Relaxed structures: LuFe4Ge2

The outermost plane of Ge on both faces of a (100) film of LuFe4Ge2 was replaced by Si, Sn or Pb. The film has 21 atoms in its cell. They relaxed, at the in-plane lattice that an earlier step gave it.

A (100) film of LuFe4Ge2, about 10 Å thick, spin-polarized, relaxed in PBEsol:
21
Lattice="7.033 0 0 0 3.7548 0 0 0 23.0866" pbc="T T F"
Ge 5.312 1.877 6.408
Fe 4.261 0 7.323
Fe 2.79 1.877 7.446
Lu 0.026 0 7.903
Fe 4.618 1.877 8.73
Fe 2.903 0 9.105
Ge 1.497 1.877 9.472
Ge 5.113 0 10.065
Fe 6.456 1.877 10.531
Fe 0.959 0 10.877
Lu 3.516 1.877 11.543
Fe 6.074 0 12.21
Fe 0.577 1.877 12.556
Ge 1.92 0 13.022
Ge 5.536 1.877 13.615
Fe 4.13 0 13.982
Fe 2.415 1.877 14.356
Lu 7.007 0 15.183
Fe 4.243 1.877 15.64
Fe 2.772 0 15.763
Ge 1.721 1.877 16.678

A (100) film of LuFe4Ge2, about 10 Å thick, with Si for the outermost Ge, spin-polarized, relaxed in PBEsol:
21
Lattice="7.033 0 0 0 3.7548 0 0 0 23.2704" pbc="T T F"
Si 5.249 1.877 6.615
Fe 4.261 0 7.403
Fe 2.801 1.877 7.527
Lu 0.012 0 7.979
Fe 4.614 1.877 8.842
Fe 2.906 0 9.2
Ge 1.496 1.877 9.551
Ge 5.117 0 10.163
Fe 6.459 1.877 10.622
Fe 0.958 0 10.962
Lu 3.516 1.877 11.635
Fe 6.075 0 12.308
Fe 0.574 1.877 12.649
Ge 1.916 0 13.108
Ge 5.537 1.877 13.72
Fe 4.127 0 14.07
Fe 2.419 1.877 14.428
Lu 7.021 0 15.291
Fe 4.232 1.877 15.744
Fe 2.772 0 15.868
Si 1.783 1.877 16.656

A (100) film of LuFe4Ge2, about 10 Å thick, with Sn for the outermost Ge, spin-polarized, relaxed in PBEsol:
21
Lattice="7.033 0 0 0 3.7548 0 0 0 23.2704" pbc="T T F"
Sn 5.367 1.877 6.151
Fe 4.213 0 7.413
Fe 2.746 1.877 7.55
Lu 0.046 0 8.032
Fe 4.636 1.877 8.755
Fe 2.89 0 9.194
Ge 1.495 1.877 9.594
Ge 5.103 0 10.137
Fe 6.45 1.877 10.626
Fe 0.966 0 10.987
Lu 3.516 1.877 11.635
Fe 6.067 0 12.284
Fe 0.583 1.877 12.644
Ge 1.93 0 13.134
Ge 5.538 1.877 13.677
Fe 4.143 0 14.077
Fe 2.397 1.877 14.515
Lu 6.987 0 15.238
Fe 4.287 1.877 15.72
Fe 2.82 0 15.858
Sn 1.666 1.877 17.12

A (100) film of LuFe4Ge2, about 10 Å thick, with Pb for the outermost Ge, spin-polarized, relaxed in PBEsol:
21
Lattice="7.033 0 0 0 3.7548 0 0 0 23.2704" pbc="T T F"
Pb 5.298 1.877 5.868
Fe 4.204 0 7.414
Fe 2.732 1.877 7.579
Lu 0.025 0 8.047
Fe 4.703 1.877 8.707
Fe 2.87 0 9.185
Ge 1.476 1.877 9.605
Ge 5.088 0 10.134
Fe 6.44 1.877 10.635
Fe 0.972 0 10.992
Lu 3.516 1.877 11.635
Fe 6.061 0 12.279
Fe 0.593 1.877 12.635
Ge 1.945 0 13.136
Ge 5.557 1.877 13.665
Fe 4.163 0 14.086
Fe 2.33 1.877 14.563
Lu 7.008 0 15.223
Fe 4.301 1.877 15.692
Fe 2.829 0 15.857
Pb 1.735 1.877 17.402
